Relaxed structures: Mo6Co7

Biaxial strain was applied to Mo6Co7 in the (0001) plane. Positive strain is tensile. The atoms and the rest of the lattice relaxed, so that the only stress is the imposed one.

Mo6Co7 (R-3m), -0.8% biaxial strain in the (0001) plane, spin-polarized, relaxed in PBEsol (VASP):
{"group": "R-3m", "cell": {"a": 4.65, "c": 25.253}, "sites": [["Co", "3a", 0, 0, 0], ["Co", "18h", 0.0006, 0.5003, 0.4099], ["Mo", "6c", 0, 0, 0.1654], ["Mo", "6c", 0, 0, 0.3473], ["Mo", "6c", 0, 0, 0.4506]]}

Mo6Co7 (R-3m), +0.8% biaxial strain in the (0001) plane, spin-polarized, relaxed in PBEsol (VASP):
{"group": "R-3m", "cell": {"a": 4.725, "c": 25.003}, "sites": [["Co", "3a", 0, 0, 0], ["Co", "18h", 0.0007, 0.5003, 0.4102], ["Mo", "6c", 0, 0, 0.1659], ["Mo", "6c", 0, 0, 0.3468], ["Mo", "6c", 0, 0, 0.4504]]}

Mo6Co7 (R-3m), +1.6% biaxial strain in the (0001) plane, spin-polarized, relaxed in PBEsol (VASP):
{"group": "R-3m", "cell": {"a": 4.763, "c": 24.885}, "sites": [["Co", "3a", 0, 0, 0], ["Co", "18h", 0.0008, 0.5004, 0.4103], ["Mo", "6c", 0, 0, 0.1661], ["Mo", "6c", 0, 0, 0.3465], ["Mo", "6c", 0, 0, 0.4504]]}

Mo6Co7 (R-3m), +1.6% biaxial strain in the (0001) plane, other dimensions held, spin-polarized, relaxed in PBEsol (VASP):
{"group": "R-3m", "cell": {"a": 4.763, "c": 25.126}, "sites": [["Co", "3a", 0, 0, 0], ["Co", "18h", 0.0007, 0.5003, 0.4103], ["Mo", "6c", 0, 0, 0.166], ["Mo", "6c", 0, 0, 0.3467], ["Mo", "6c", 0, 0, 0.4503]]}
